Relaxed structures: InGaTe3

In InGaTe3, every Te atom was replaced by O or Se. Each began in the structure of InGaTe3, and the atoms and the lattice relaxed within its symmetry.

InGaTe3 (C2/m), unstable to distortion according to a learned potential, relaxed in PBE (SIESTA):
{"group": "C2/m", "cell": {"a": 18.927, "b": 4.398, "c": 8.289, "beta": 103.92}, "sites": [["Ga", "4i", 0.1902, 0.5, 0.3176], ["In", "4i", 0.0889, 0, 0.8112], ["Te", "4i", 0.0077, 0.5, 0.2477], ["Te", "4i", 0.1596, 0, 0.5304], ["Te", "4i", 0.205, 0, 0.1089]]}

InGaSe3 (C2/m), unstable to distortion according to a learned potential, relaxed in PBE (SIESTA):
{"group": "C2/m", "cell": {"a": 16.881, "b": 4.076, "c": 7.864, "beta": 103.09}, "sites": [["Ga", "4i", 0.1737, 0.5, 0.311], ["In", "4i", 0.0853, 0, 0.8145], ["Se", "4i", 0.0125, 0.5, 0.2767], ["Se", "4i", 0.1699, 0, 0.5532], ["Se", "4i", 0.1936, 0, 0.1159]]}
